Relaxed structures: Au3In3Sn

Films of Au3In3Sn were cut with (0001), (11-20) or (10-11) faces. Each has the bulk's composition, and bare surfaces. Indices refer to the conventional cell of the ordered crystal (R-3). The in-plane lattice was held at the bulk's, and all atoms relaxed.

Au3In3Sn (R-3), relaxed in PBEsol:
{"group": "R-3", "cell": {"a": 8.209, "c": 16.929}, "sites": [["Au", "18f", 0.0101, 0.3781, 0.4299], ["In", "18f", 0.0091, 0.2738, 0.6007], ["Sn", "6c", 0, 0, 0.1611]]}

The (0001) surface of Au3In3Sn (R-3), 11.3 Å film, relaxed in r2SCAN:
28
Lattice="8.2141 0 0 -4.107 7.1136 0 0 0 22.0561" pbc="T T F"
In 1.14 2.772 6.373
In -2.276 4.741 6.373
In 1.137 6.715 6.373
Au 2.591 0.26 6.711
Au 6.693 2.114 6.711
Au 3.036 4.739 6.711
Sn 0 0 7.975
Sn 4.107 2.371 8.022
Au 5.628 0.186 9.374
Au 1.454 2.147 9.374
Au 5.239 4.781 9.374
In -1.233 2.697 9.874
In 2.388 4.698 9.874
In -1.155 6.833 9.874
In 5.826 0.045 12.182
In 1.233 2.046 12.182
In 5.262 5.023 12.182
Au -1.454 2.596 12.683
Au 2.586 4.557 12.683
Au -1.132 7.075 12.683
Sn 4.107 2.371 14.034
Sn 0 4.742 14.082
Au 5.178 0.003 15.346
Au 1.521 2.628 15.346
Au 5.623 4.483 15.346
In 2.276 0.002 15.683
In 7.075 1.971 15.683
In 2.97 5.141 15.683

The (0001) surface of Au3In3Sn (R-3), 11.3 Å film, relaxed in PBEsol:
28
Lattice="8.2094 0 0 -4.1047 7.1095 0 0 0 22.0561" pbc="T T F"
In 1.118 2.803 6.524
In -2.236 4.74 6.524
In 1.118 6.676 6.524
Au 2.587 0.271 6.867
Au 6.681 2.105 6.867
Au 3.046 4.733 6.867
Sn 0 0 8.051
Sn 4.105 2.37 8.102
Au 5.641 0.218 9.421
Au 1.473 2.115 9.421
Au 5.2 4.776 9.421
In -1.206 2.735 9.867
In 2.339 4.698 9.867
In -1.133 6.786 9.867
In 5.87 0.042 12.189
In 1.206 2.005 12.189
In 5.238 5.063 12.189
Au -1.473 2.624 12.636
Au 2.569 4.522 12.636
Au -1.095 7.073 12.636
Sn 4.105 2.37 13.954
Sn 0 4.74 14.005
Au 5.163 0.006 15.189
Au 1.528 2.635 15.189
Au 5.622 4.468 15.189
In 2.236 0 15.532
In -1.118 1.937 15.532
In 2.987 5.173 15.532

The (11-20) surface of Au3In3Sn (R-3), 8.2 Å film, relaxed in r2SCAN:
28
Lattice="7.4885 0.0945 0 -1.659 10.9911 0 0 0 20.8926" pbc="T T F"
Au 3.452 9.354 7.188
In 6.409 0.767 7.298
In 2.729 6.618 7.312
In 3.958 2.817 7.6
Au 1.379 1.83 7.733
Sn 0.017 4.122 7.968
Au 5.029 5.354 8.054
Sn 5.651 8.174 8.288
Au 0.466 6.71 8.853
In 1.938 9.093 9.465
In 1.239 0.131 9.869
In 5.431 1.283 10.214
Au 2.851 2.463 10.314
Au 3.907 6.947 10.387
Au 4.837 9.682 10.506
Au 0.064 3.08 10.579
In 4.972 4.354 10.679
In 1.676 5.412 11.024
In -0.682 7.441 11.427
Au 0.79 9.824 12.039
Sn 3.094 8.454 12.604
Au 5.374 0.284 12.839
Sn 2.898 1.42 12.924
Au 1.536 3.713 13.16
In 6.445 2.82 13.292
In 3.994 4.87 13.595
In -1.473 9.916 13.581
Au 5.292 7.274 13.704

The (11-20) surface of Au3In3Sn (R-3), 8.2 Å film, relaxed in PBEsol:
28
Lattice="7.3688 -0.0024 0 -1.7734 10.888 0 0 0 20.8926" pbc="T T F"
Au 3.229 9.124 7.187
In 6.332 0.613 7.328
In 2.642 6.386 7.493
In 3.973 2.805 7.597
Au 1.476 1.69 7.682
Sn 0.051 3.935 7.98
Au 5.058 5.308 8.108
Sn 5.531 8.17 8.249
Au 0.283 6.556 8.885
In 1.77 8.932 9.479
In 1.165 0.154 9.914
In 5.257 1.176 10.178
Au 2.772 2.472 10.28
Au 3.839 6.819 10.36
Au 4.554 9.51 10.532
Au 0.026 2.971 10.612
In 4.91 4.264 10.715
In 1.633 5.289 10.978
In -0.745 7.399 11.414
Au 0.742 9.774 12.008
Sn 2.862 8.159 12.644
Au 5.108 0.133 12.785
Sn 2.747 1.508 12.913
Au 1.321 3.753 13.21
In 6.193 2.635 13.295
In -1.618 9.945 13.4
In 3.835 4.828 13.564
Au 5.164 7.204 13.705

The (10-11) surface of Au3In3Sn (R-3), 13.1 Å film, relaxed in r2SCAN:
28
Lattice="7.4885 -0.0755 0 -2.9148 6.8984 0 0 0 25.3224" pbc="T T F"
In 0.217 6.515 6.755
Sn 4.081 5.589 7.228
Au 5.483 0.94 7.826
In 3.31 2.705 7.806
Au 1.05 0.956 8.111
In -0.558 3.298 8.504
Au 1.562 5.089 8.775
Au 4.817 4.619 9.769
In -0.562 6.414 10.238
Sn 2.529 3.168 10.832
Au 0.262 1.599 10.869
In 2.89 6.507 10.909
In 5.615 3.037 11.847
Au 3.685 0.876 12.209
Au 2.7 4.733 13.114
In 0.769 2.572 13.475
In 0.579 6 14.413
Sn 3.855 2.441 14.49
Au -1.366 4.085 14.453
In 4.032 6.093 15.084
Au 1.568 0.99 15.553
Au 4.823 0.52 16.547
In -0.546 2.387 16.818
Au 5.335 4.653 17.211
In 3.075 2.904 17.516
Au 0.901 4.669 17.496
Sn 2.303 0.02 18.094
In 3.253 5.992 18.568

The (10-11) surface of Au3In3Sn (R-3), 13.1 Å film, relaxed in PBEsol:
28
Lattice="7.3688 0.0019 0 -2.7977 6.8171 0 0 0 25.3224" pbc="T T F"
In 0.241 6.635 6.828
In 3.246 2.841 7.649
Sn 4.185 5.67 7.576
Au 5.373 1.076 8.116
Au 0.971 1.227 8.124
In -0.798 3.553 8.613
Au 1.512 5.157 8.788
Au 4.596 4.863 10.25
In -0.594 6.496 10.284
Sn 2.411 3.067 10.564
Au 0.009 1.69 10.741
In 2.55 6.705 10.958
In 5.403 3.021 12.084
Au 3.323 0.972 12.474
Au 3.018 4.661 12.848
In 0.938 2.611 13.238
In 0.993 5.745 14.364
Au -1.037 3.941 14.581
Sn 3.93 2.566 14.758
In 4.137 5.954 15.039
Au 1.745 0.77 15.072
Au 4.828 0.476 16.535
In -0.23 2.078 16.71
Au 5.369 4.405 17.198
Au 0.968 4.557 17.206
In 3.095 2.791 17.673
Sn -0.642 6.779 17.747
In 3.302 5.815 18.495
